Relaxed structures: WMo5N6

Shear strain was applied to WMo5N6 between [0001] and [11-20]. The strain is the decrease of the right angle between them, in hundredths of a radian. Only the atoms relaxed in the strained cells.

WMo5N6 (P-3m1), +2.25% shear strain between [0001] and [11-20], relaxed in PBE (VASP):
{"group": "P-1", "cell": {"a": 2.858, "b": 2.858, "c": 17.147, "alpha": 90.64, "beta": 90.64, "gamma": 120.0}, "sites": [["Mo", "1b", 0, 0, 0.5], ["Mo", "2i", 0.0001, 0.0001, 0.666], ["Mo", "2i", 0.0002, 0.0002, 0.832], ["N", "2i", 0.3326, 0.6664, 0.917], ["N", "2i", 0.3331, 0.6668, 0.5831], ["N", "2i", 0.3333, 0.6669, 0.2504], ["W", "1a", 0, 0, 0]]}

WMo5N6 (P-3m1), +4.5% shear strain between [0001] and [11-20], relaxed in PBE (VASP):
{"group": "P-1", "cell": {"a": 2.858, "b": 2.858, "c": 17.15, "alpha": 91.29, "beta": 91.29, "gamma": 119.99}, "sites": [["Mo", "1b", 0, 0, 0.5], ["Mo", "2i", 0.0002, 0.0002, 0.666], ["Mo", "2i", 0.0006, 0.0005, 0.832], ["N", "2i", 0.3316, 0.6665, 0.917], ["N", "2i", 0.3326, 0.6673, 0.5831], ["N", "2i", 0.3329, 0.6676, 0.2504], ["W", "1a", 0, 0, 0]]}

WMo5N6 (P-3m1), +6.75% shear strain between [0001] and [11-20], relaxed in PBE (VASP):
{"group": "P-1", "cell": {"a": 2.858, "b": 2.858, "c": 17.156, "alpha": 91.93, "beta": 91.93, "gamma": 119.97}, "sites": [["Mo", "1b", 0, 0, 0.5], ["Mo", "2i", 0.0004, 0.0005, 0.666], ["Mo", "2i", 0.0014, 0.0009, 0.8319], ["N", "2i", 0.3301, 0.6668, 0.917], ["N", "2i", 0.3317, 0.6681, 0.5832], ["N", "2i", 0.3322, 0.6687, 0.2504], ["W", "1a", 0, 0, 0]]}
